Relaxed structures: YSi2

In YSi2, one Y atom in 8 was replaced by Mg, Sn or Sb. All runs used one cell of 24 atoms, in which the atoms and the lattice relaxed.

YSi2 (P6/mmm), relaxed in r2SCAN+D3(BJ)-ATM:
{"group": "P6/mmm", "cell": {"a": 4.064, "c": 3.96}, "sites": [["Si", "2d", "1/3", "2/3", 0.5], ["Y", "1a", 0, 0, 0]]}

YSi2 (P6/mmm), relaxed in HSE12+SOC:
{"group": "P6/mmm", "cell": {"a": 4.069, "c": 3.965}, "sites": [["Si", "2d", "1/3", "2/3", 0.5], ["Y", "1a", 0, 0, 0]]}

Mg substituting for Y in YSi2 (P6/mmm), 1 in 8, relaxed in r2SCAN:
{"group": "P6/mmm", "cell": {"a": 8.164, "c": 7.898}, "sites": [["Mg", "1a", 0, 0, 0], ["Si", "4h", "1/3", "2/3", 0.2521], ["Si", "12o", 0.1661, 0.3322, 0.246], ["Y", "1b", 0, 0, 0.5], ["Y", "3f", 0, 0.5, 0], ["Y", "3g", 0, 0.5, 0.5]]}

Mg substituting for Y in YSi2 (P6/mmm), 1 in 8, relaxed in PBEsol:
{"group": "P6/mmm", "cell": {"a": 8.166, "c": 7.685}, "sites": [["Mg", "1a", 0, 0, 0], ["Si", "4h", "1/3", "2/3", 0.2524], ["Si", "12o", 0.1663, 0.3327, 0.2459], ["Y", "1b", 0, 0, 0.5], ["Y", "3f", 0, 0.5, 0], ["Y", "3g", 0, 0.5, 0.5]]}

Mg substituting for Y in YSi2 (P6/mmm), 1 in 8, relaxed in r2SCAN+D3(BJ)-ATM:
{"group": "P6/mmm", "cell": {"a": 8.133, "c": 7.845}, "sites": [["Mg", "1a", 0, 0, 0], ["Si", "4h", "1/3", "2/3", 0.252], ["Si", "12o", 0.1661, 0.3322, 0.2459], ["Y", "1b", 0, 0, 0.5], ["Y", "3f", 0, 0.5, 0], ["Y", "3g", 0, 0.5, 0.5]]}

Mg substituting for Y in YSi2 (P6/mmm), 1 in 8, relaxed in HSE06:
{"group": "P6/mmm", "cell": {"a": 8.168, "c": 7.843}, "sites": [["Mg", "1a", 0, 0, 0], ["Si", "4h", "1/3", "2/3", 0.2524], ["Si", "12o", 0.1662, 0.3324, 0.2458], ["Y", "1b", 0, 0, 0.5], ["Y", "3f", 0, 0.5, 0], ["Y", "3g", 0, 0.5, 0.5]]}

Mg substituting for Y in YSi2 (P6/mmm), 1 in 8, relaxed in HSE12+SOC:
{"group": "P6/mmm", "cell": {"a": 8.146, "c": 7.852}, "sites": [["Mg", "1a", 0, 0, 0], ["Si", "4h", "1/3", "2/3", 0.2523], ["Si", "12o", 0.1662, 0.3323, 0.2458], ["Y", "1b", 0, 0, 0.5], ["Y", "3f", 0, 0.5, 0], ["Y", "3g", 0, 0.5, 0.5]]}

Sn substituting for Y in YSi2 (P6/mmm), 1 in 8, relaxed in r2SCAN:
{"group": "P6/mmm", "cell": {"a": 8.184, "c": 8.006}, "sites": [["Si", "4h", "1/3", "2/3", 0.2545], ["Si", "12o", 0.1676, 0.3352, 0.2503], ["Sn", "1a", 0, 0, 0], ["Y", "1b", 0, 0, 0.5], ["Y", "3f", 0, 0.5, 0], ["Y", "3g", 0, 0.5, 0.5]]}

Sn substituting for Y in YSi2 (P6/mmm), 1 in 8, relaxed in PBEsol:
{"group": "P6/mmm", "cell": {"a": 8.176, "c": 7.805}, "sites": [["Si", "4h", "1/3", "2/3", 0.2545], ["Si", "12o", 0.1676, 0.3351, 0.2507], ["Sn", "1a", 0, 0, 0], ["Y", "1b", 0, 0, 0.5], ["Y", "3f", 0, 0.5, 0], ["Y", "3g", 0, 0.5, 0.5]]}

Sn substituting for Y in YSi2 (P6/mmm), 1 in 8, relaxed in r2SCAN+D3(BJ)-ATM:
{"group": "P6/mmm", "cell": {"a": 8.149, "c": 7.956}, "sites": [["Si", "4h", "1/3", "2/3", 0.2544], ["Si", "12o", 0.1675, 0.335, 0.2502], ["Sn", "1a", 0, 0, 0], ["Y", "1b", 0, 0, 0.5], ["Y", "3f", 0, 0.5, 0], ["Y", "3g", 0, 0.5, 0.5]]}

Sn substituting for Y in YSi2 (P6/mmm), 1 in 8, relaxed in HSE06:
{"group": "P6/mmm", "cell": {"a": 8.18, "c": 7.959}, "sites": [["Si", "4h", "1/3", "2/3", 0.255], ["Si", "12o", 0.1677, 0.3353, 0.2503], ["Sn", "1a", 0, 0, 0], ["Y", "1b", 0, 0, 0.5], ["Y", "3f", 0, 0.5, 0], ["Y", "3g", 0, 0.5, 0.5]]}

Sn substituting for Y in YSi2 (P6/mmm), 1 in 8, relaxed in HSE12+SOC:
{"group": "P6/mmm", "cell": {"a": 8.161, "c": 7.962}, "sites": [["Si", "4h", "1/3", "2/3", 0.2553], ["Si", "12o", 0.1676, 0.3353, 0.2501], ["Sn", "1a", 0, 0, 0], ["Y", "1b", 0, 0, 0.5], ["Y", "3f", 0, 0.5, 0], ["Y", "3g", 0, 0.5, 0.5]]}

Sb substituting for Y in YSi2 (P6/mmm), 1 in 8, relaxed in r2SCAN:
{"group": "P6/mmm", "cell": {"a": 8.19, "c": 7.987}, "sites": [["Sb", "1a", 0, 0, 0], ["Si", "4h", "1/3", "2/3", 0.2555], ["Si", "12o", 0.1676, 0.3353, 0.2488], ["Y", "1b", 0, 0, 0.5], ["Y", "3f", 0, 0.5, 0], ["Y", "3g", 0, 0.5, 0.5]]}

Sb substituting for Y in YSi2 (P6/mmm), 1 in 8, relaxed in PBEsol:
{"group": "P6/mmm", "cell": {"a": 8.181, "c": 7.777}, "sites": [["Sb", "1a", 0, 0, 0], ["Si", "4h", "1/3", "2/3", 0.2554], ["Si", "12o", 0.1676, 0.3352, 0.249], ["Y", "1b", 0, 0, 0.5], ["Y", "3f", 0, 0.5, 0], ["Y", "3g", 0, 0.5, 0.5]]}

Sb substituting for Y in YSi2 (P6/mmm), 1 in 8, relaxed in r2SCAN+D3(BJ)-ATM:
{"group": "P6/mmm", "cell": {"a": 8.155, "c": 7.934}, "sites": [["Sb", "1a", 0, 0, 0], ["Si", "4h", "1/3", "2/3", 0.2552], ["Si", "12o", 0.1676, 0.3352, 0.2488], ["Y", "1b", 0, 0, 0.5], ["Y", "3f", 0, 0.5, 0], ["Y", "3g", 0, 0.5, 0.5]]}

Sb substituting for Y in YSi2 (P6/mmm), 1 in 8, relaxed in HSE06:
{"group": "P6/mmm", "cell": {"a": 8.179, "c": 7.947}, "sites": [["Sb", "1a", 0, 0, 0], ["Si", "4h", "1/3", "2/3", 0.2558], ["Si", "12o", 0.1677, 0.3354, 0.2487], ["Y", "1b", 0, 0, 0.5], ["Y", "3f", 0, 0.5, 0], ["Y", "3g", 0, 0.5, 0.5]]}

Sb substituting for Y in YSi2 (P6/mmm), 1 in 8, relaxed in HSE12+SOC:
{"group": "P6/mmm", "cell": {"a": 8.163, "c": 7.947}, "sites": [["Sb", "1a", 0, 0, 0], ["Si", "4h", "1/3", "2/3", 0.2562], ["Si", "12o", 0.1677, 0.3355, 0.2486], ["Y", "1b", 0, 0, 0.5], ["Y", "3f", 0, 0.5, 0], ["Y", "3g", 0, 0.5, 0.5]]}
